Crystal record: FePtNi2 (Pm)

The starting structure is that of PtNi3 (Pm-3m), with 1/3 of the Ni replaced by Fe in one ordered arrangement.

VASP relaxed the cell in r2SCAN, with PBE PAW potentials (Fe, Ni, Pt), a 450 eV cutoff, Gaussian smearing of 0.1 eV. A copy was also relaxed with PBEsol (VASP) and the machine-learned potential MACE-MPA-0.

Computing times, on virtual CPUs of a shared Intel Xeon server
Method | k-points | One run
r2SCAN (VASP) | 7×9×4 | 9.3 min on 16 CPUs
PBEsol (VASP) | 7×9×4 | 2.9 min on 12 CPUs
r2SCAN+rVV10 (VASP) | 7×9×4 | 12 min on 16 CPUs
MACE-MPA-0 | n/a | under 1 s on 1 CPU
One run is the wall time to compute the 12-atom cell from scratch, at fixed geometry with those k-points, plus any analysis of its bands, orbitals and charges, which differs between methods.

r2SCAN tends to overstate a metal's moments. The density of states is a broadened average over interpolated bands, and can be 20% or more from the value at the Fermi level itself. The spins were started parallel, and another order may lie lower.

The crystal is monoclinic (Pm). Its primitive cell in POSCAR format:
FePtNi2
1.0
5.1734 0 0.0022
0 3.6487 0
-2.5834 0 7.7902
Fe Ni Pt
3 6 3
Direct
0.8367 0.5 0.1731
0.6655 0.5 0.827
0.1687 0.5 0.8339
0.1678 0 0.3332
0.3342 0.5 0.1684
0.8312 0 0.6645
0.9988 0.5 0.4974
0.5008 0.5 0.5011
0.4984 0 0.0021
0.0018 0 0.0019
0.6658 0 0.3346
0.3304 0 0.6628

At 0 K, MACE-MPA-0 finds no imaginary vibration in a supercell of 48 atoms.

Property | r2SCAN | PBEsol | MACE-MPA-0
Formation energy (eV/atom) | −0.199 | −0.133 | −0.139
Spin moment per atom (μB) | 1.25 | 1.08 | n/a
Volume per atom (Å³) | 12.26 | 11.89 | 12.55
Bulk modulus (GPa) | n/a | n/a | 204
Density of states within 0.4 eV of E_F (states/eV per atom) | 0.77 | 1.08 | n/a

It has no band gap in r2SCAN, and the states at the Fermi level are mainly Ni d.